Relaxed structures: Zn3Sb2

Films of Zn3Sb2 with (100) faces were cut to different thicknesses. Each has the bulk's composition, and bare surfaces. The in-plane lattice was held at the bulk's, and all atoms relaxed.

Zn3Sb2 (P-1), relaxed in PBEsol:
{"group": "P-1", "cell": {"a": 4.404, "b": 7.554, "c": 8.496, "alpha": 115.98, "beta": 105.0, "gamma": 90.01}, "sites": [["Sb", "2i", 0.1396, 0.8091, 0.2834], ["Sb", "2i", 0.3944, 0.7116, 0.7868], ["Zn", "2i", 0.0383, 0.386, 0.0788], ["Zn", "2i", 0.2122, 0.5494, 0.4251], ["Zn", "2i", 0.3602, 0.0142, 0.716]]}

The (100) surface of Zn3Sb2 (P-1), 4.2 Å film, relaxed in PBEsol:
10
Lattice="8.4981 0.001 0 -3.3099 6.7893 0 0 0 16.3133" pbc="T T F"
Sb 4.796 5.129 6.329
Sb 0.596 5.721 6.914
Zn -1.564 4.448 7.64
Zn 7.373 0.348 7.714
Zn 2.705 4.549 7.831
Zn 4.759 3.344 8.482
Zn 3.401 0.756 8.599
Zn 0.53 3.444 8.673
Sb 6.868 2.172 9.399
Sb 2.668 2.763 9.984

The (100) surface of Zn3Sb2 (P-1), 4.2 Å film, relaxed in r2SCAN:
10
Lattice="8.5468 0.1585 0 -3.203 6.9224 0 0 0 16.3133" pbc="T T F"
Sb 4.87 5.353 6.341
Sb 0.616 5.883 6.963
Zn -1.514 4.518 7.624
Zn 7.502 0.515 7.687
Zn 2.78 4.726 7.807
Zn 4.874 3.531 8.506
Zn 3.355 0.819 8.627
Zn 0.62 3.581 8.689
Sb 7.038 2.374 9.35
Sb 2.783 2.904 9.972

The (100) surface of Zn3Sb2 (P-1), 8.4 Å film, relaxed in PBEsol:
20
Lattice="8.4981 0.001 0 -3.3099 6.7893 0 0 0 20.5315" pbc="T T F"
Sb 4.821 5.204 6.594
Sb 0.614 5.806 6.91
Zn 6.485 0.121 7.656
Zn 2.696 4.258 7.697
Zn -1.637 5.395 8.283
Zn 0.433 3.503 8.396
Sb 6.804 2.236 9.096
Zn 4.83 3.938 9.132
Zn 4.107 0.325 9.21
Sb 2.57 2.453 9.738
Sb -2.465 5.99 10.793
Zn 7.805 1.33 11.322
Zn 3.772 4.506 11.399
Sb 1.799 6.208 11.435
Zn -0.329 4.94 12.136
Zn 1.742 3.049 12.249
Zn 5.906 4.186 12.834
Zn 5.428 1.534 12.875
Sb -0.51 2.637 13.622
Sb 3.782 3.24 13.937

The (100) surface of Zn3Sb2 (P-1), 8.4 Å film, relaxed in r2SCAN:
20
Lattice="8.5468 0.1585 0 -3.203 6.9224 0 0 0 20.5315" pbc="T T F"
Sb 4.923 5.365 6.531
Sb 0.677 6.052 7.017
Zn 6.633 0.286 7.556
Zn 2.784 4.541 7.729
Zn -1.629 5.525 8.253
Zn 0.525 3.645 8.378
Sb 6.96 2.418 8.962
Zn 4.962 4.093 9.107
Zn 4.12 0.426 9.312
Sb 2.689 2.664 9.73
Sb -2.427 6.023 10.802
Zn 7.891 1.497 11.22
Zn 3.846 4.753 11.424
Sb 1.849 6.428 11.569
Zn -0.264 5.042 12.154
Zn 1.89 3.162 12.278
Zn 6.024 4.304 12.802
Zn 5.379 1.637 12.976
Sb -0.416 2.635 13.515
Sb 3.886 3.48 14.001

The (100) surface of Zn3Sb2 (P-1), 12.7 Å film, relaxed in PBEsol:
30
Lattice="8.4981 0.001 0 -3.3099 6.7893 0 0 0 24.7498" pbc="T T F"
Sb 4.782 5.176 6.608
Sb 0.557 5.771 6.939
Zn 6.447 0.12 7.617
Zn 2.669 4.248 7.744
Zn -1.695 5.327 8.323
Zn 0.411 3.483 8.442
Sb 6.781 2.198 9.092
Zn 4.004 0.324 9.2
Zn 4.808 3.89 9.155
Sb 2.543 2.48 9.822
Sb -2.421 5.916 10.884
Zn 7.652 1.076 11.273
Sb 1.805 6.33 11.42
Zn 3.835 4.566 11.453
Zn 1.596 3.559 12.13
Zn -0.354 5.436 12.619
Sb -0.563 2.665 13.33
Zn 5.905 4.43 13.297
Zn 5.398 1.13 13.477
Sb 3.663 3.079 13.866
Sb -1.301 6.515 14.928
Zn 0.548 1.882 15.55
Zn 4.933 5.105 15.595
Sb 6.27 0.008 15.657
Zn 0.831 5.512 16.308
Zn 2.937 3.667 16.427
Zn -1.427 4.747 17.006
Zn 6.603 2.087 17.132
Sb 0.685 3.224 17.811
Sb 4.959 3.82 18.142

The (100) surface of Zn3Sb2 (P-1), 16.9 Å film, relaxed in PBEsol:
40
Lattice="8.4981 0.001 0 -3.3099 6.7893 0 0 0 28.968" pbc="T T F"
Sb 4.766 5.15 6.644
Sb 0.537 5.744 6.954
Zn 6.408 0.097 7.615
Zn 2.654 4.238 7.788
Zn -1.713 5.315 8.354
Zn 0.39 3.462 8.469
Sb 6.75 2.173 9.082
Zn 3.917 0.286 9.222
Zn 4.792 3.88 9.21
Sb 2.521 2.48 9.865
Sb -2.42 5.893 10.915
Zn 7.64 1.048 11.248
Sb 1.754 6.329 11.436
Zn 3.818 4.586 11.509
Zn 1.562 3.573 12.148
Zn -0.38 5.384 12.667
Sb -0.578 2.598 13.319
Zn 5.908 4.36 13.334
Zn 5.263 1.149 13.467
Sb 3.612 3.143 13.926
Sb -1.231 6.403 15.043
Zn 0.427 1.607 15.501
Sb 6.268 0.158 15.649
Zn 4.971 5.186 15.634
Zn 2.761 4.162 16.301
Zn 0.818 5.973 16.82
Sb 0.626 3.217 17.532
Zn -1.438 4.96 17.459
Zn 6.548 1.709 17.72
Sb 4.801 3.653 18.053
Sb 3.169 0.276 19.103
Zn 1.773 2.47 19.746
Zn -2.411 5.666 19.758
Sb 7.439 0.585 19.886
Zn 1.99 6.084 20.499
Zn 4.094 4.231 20.614
Zn -0.274 5.308 21.18
Zn -0.717 2.66 21.353
Sb 1.843 3.802 22.014
Sb 6.113 4.397 22.324
